Relaxed structures: Ta4NbVN6

One point defect at a time was put into Ta4NbVN6: N vacancy; Ta vacancy (site 1 of 3); Ta vacancy (site 2 of 3). The perfect cell has 36 atoms. Its lattice was held, and the atoms relaxed.

Ta4NbVN6 (P-6), relaxed in r2SCAN:
{"group": "P-6", "cell": {"a": 5.165, "c": 5.737}, "sites": [["N", "6l", 0.0611, 0.3377, 0.245], ["Nb", "1b", 0, 0, 0.5], ["Ta", "1a", 0, 0, 0], ["Ta", "1d", "1/3", "2/3", 0.5], ["Ta", "2i", "2/3", "1/3", 0.2503], ["V", "1c", "1/3", "2/3", 0]]}

Ta4NbVN6 (P-6), relaxed in PBEsol:
{"group": "P-6", "cell": {"a": 5.14, "c": 5.704}, "sites": [["N", "6l", 0.063, 0.3384, 0.2448], ["Nb", "1b", 0, 0, 0.5], ["Ta", "1a", 0, 0, 0], ["Ta", "1d", "1/3", "2/3", 0.5], ["Ta", "2i", "2/3", "1/3", 0.2499], ["V", "1c", "1/3", "2/3", 0]]}

A neutral N vacancy in Ta4NbVN6 (P-6), 36-atom cell, spin-polarized, relaxed in r2SCAN:
35
Lattice="5.1648 0 5.7374 -2.5824 4.4729 5.7374 -2.5824 -4.4729 5.7374" pbc="T T T"
Ta -0.011 -0.001 2.862
N -1.035 -1.216 4.267
N 1.552 -0.269 4.281
Ta 2.579 -1.491 5.736
Nb -0.014 0.003 5.75
Ta -0.001 2.968 5.753
N -3.111 -2.956 7.176
Ta -0.014 -2.984 7.173
N -1.022 -1.226 7.197
N 4.139 -1.243 7.194
N 1.602 -0.269 7.205
Ta -2.562 1.493 7.157
N -0.534 1.516 7.245
Ta 2.607 1.491 7.196
N -0.994 4.188 7.202
V 2.59 -1.481 8.604
V -2.577 -1.448 8.557
Ta 0.001 0.008 8.616
V -0.001 2.978 8.624
Ta -0.033 -2.982 10.042
N 2.017 -2.965 10.006
N -1.065 -1.24 10.013
N -3.586 -0.329 10.017
N 1.593 -0.237 10.015
Ta -2.609 1.482 10.037
N -0.582 1.513 10.018
Ta 2.669 1.479 10.047
N 1.563 3.196 10.01
Ta 2.583 -1.487 11.466
Nb -0.007 0.001 11.471
Nb 2.582 4.463 11.47
N -1.024 -1.242 12.946
N 1.577 -0.258 12.91
N -0.569 1.514 12.938
Ta -0.006 -0.009 14.344

A neutral N vacancy in Ta4NbVN6 (P-6), 36-atom cell, spin-polarized, relaxed in PBEsol:
35
Lattice="5.1401 0 5.7042 -2.5701 4.4515 5.7042 -2.5701 -4.4515 5.7042" pbc="T T T"
Ta -0.009 0.019 2.845
N -1.033 -1.191 4.243
N 1.545 -0.276 4.257
Nb -0.005 -0.007 5.733
Ta -0.008 2.935 5.711
Nb -2.566 4.444 5.697
Ta -0.019 -2.97 7.134
N -3.09 -2.937 7.129
Ta -2.55 1.486 7.121
N -1.032 -1.217 7.168
N 4.119 -1.228 7.155
N 1.596 -0.279 7.17
N -0.526 1.505 7.205
Ta 2.593 1.487 7.15
N -0.991 4.155 7.163
V -2.576 -1.448 8.507
V 2.58 -1.469 8.554
Ta 0.001 0.006 8.571
V 0 2.963 8.577
N 2.019 -2.945 9.945
N -1.073 -1.234 9.947
N -3.569 -0.337 9.946
Ta -0.03 -2.968 9.983
N 1.589 -0.238 9.957
Ta -2.599 1.478 9.977
N -0.575 1.507 9.961
Ta 2.667 1.479 9.984
N 1.552 3.183 9.951
Ta 2.572 -1.477 11.399
Nb -0.012 -0.001 11.404
Ta 0.001 2.965 11.408
N 1.569 -0.265 12.837
N -1.031 -1.231 12.869
N -0.562 1.509 12.865
Ta -0.002 -0.008 14.256

A neutral Ta vacancy (site 1 of 3) in Ta4NbVN6 (P-6), 36-atom cell, relaxed in r2SCAN:
{"group": "R3", "cell": {"a": 8.946, "c": 17.212}, "sites": [["N", "9b", 0.0667, 0.5361, 0.4188], ["N", "9b", 0.07, 0.5374, 0.0854], ["N", "9b", 0.0717, 0.5376, 0.7517], ["N", "9b", 0.0725, 0.5383, 0.9142], ["N", "9b", 0.074, 0.539, 0.2501], ["N", "9b", 0.0743, 0.5397, 0.5805], ["Nb", "9b", 0.001, 0.3336, 0.6673], ["Ta", "3a", 0, 0, 0.0815], ["Ta", "3a", 0, 0, 0.2507], ["Ta", "3a", 0, 0, 0.4179], ["Ta", "3a", 0, 0, 0.5821], ["Ta", "3a", 0, 0, 0.9159], ["Ta", "9b", 0.0004, 0.6654, 0.3346], ["Ta", "9b", 0.0009, 0.3357, 0.4988], ["V", "9b", 0.0022, 0.6669, 0.8326]]}

A neutral Ta vacancy (site 1 of 3) in Ta4NbVN6 (P-6), 36-atom cell, relaxed in PBEsol:
{"group": "R3", "cell": {"a": 8.903, "c": 17.113}, "sites": [["N", "9b", 0.0672, 0.5366, 0.7522], ["N", "9b", 0.0691, 0.5373, 0.4187], ["N", "9b", 0.0709, 0.5376, 0.0852], ["N", "9b", 0.0715, 0.5381, 0.2475], ["N", "9b", 0.0728, 0.5387, 0.5831], ["N", "9b", 0.0729, 0.5394, 0.914], ["Nb", "9b", 0.0012, 0.3336, 0.0006], ["Ta", "3a", 0, 0, 0.2483], ["Ta", "3a", 0, 0, 0.415], ["Ta", "3a", 0, 0, 0.5838], ["Ta", "3a", 0, 0, 0.7513], ["Ta", "3a", 0, 0, 0.9159], ["Ta", "9b", 0.0003, 0.6654, 0.6678], ["Ta", "9b", 0.0008, 0.3356, 0.8323], ["V", "9b", 0.0021, 0.6669, 0.166]]}

A neutral Ta vacancy (site 2 of 3) in Ta4NbVN6 (P-6), 36-atom cell, relaxed in r2SCAN:
{"group": "R3", "cell": {"a": 8.946, "c": 17.212}, "sites": [["N", "9b", 0.0714, 0.8661, 0.5786], ["N", "9b", 0.0719, 0.8666, 0.7548], ["N", "9b", 0.0737, 0.8704, 0.4176], ["N", "9b", 0.0742, 0.8721, 0.2497], ["N", "9b", 0.0745, 0.8729, 0.9149], ["N", "9b", 0.0749, 0.8743, 0.0844], ["Nb", "9b", 0.0051, 0.677, 0.6666], ["Ta", "3a", 0, 0, 0.3345], ["Ta", "3a", 0, 0, 0.9987], ["Ta", "9b", 0.0003, 0.6697, 0.1666], ["Ta", "9b", 0.0023, 0.3386, 0.2494], ["Ta", "9b", 0.0024, 0.3305, 0.7505], ["V", "3a", 0, 0, 0.1669], ["V", "3a", 0, 0, 0.5044], ["V", "3a", 0, 0, 0.8295]]}

A neutral Ta vacancy (site 2 of 3) in Ta4NbVN6 (P-6), 36-atom cell, relaxed in PBEsol:
{"group": "R3", "cell": {"a": 8.903, "c": 17.113}, "sites": [["N", "9b", 0.0696, 0.8665, 0.2457], ["N", "9b", 0.07, 0.867, 0.4211], ["N", "9b", 0.0727, 0.8705, 0.0846], ["N", "9b", 0.0732, 0.8722, 0.9161], ["N", "9b", 0.0736, 0.8727, 0.5814], ["N", "9b", 0.074, 0.8742, 0.7512], ["Nb", "9b", 0.0043, 0.6763, 0.3332], ["Ta", "3a", 0, 0, 0.0011], ["Ta", "3a", 0, 0, 0.6654], ["Ta", "9b", 0.0004, 0.6696, 0.8333], ["Ta", "9b", 0.0024, 0.3299, 0.4171], ["Ta", "9b", 0.0027, 0.339, 0.9161], ["V", "3a", 0, 0, 0.1709], ["V", "3a", 0, 0, 0.4963], ["V", "3a", 0, 0, 0.8335]]}
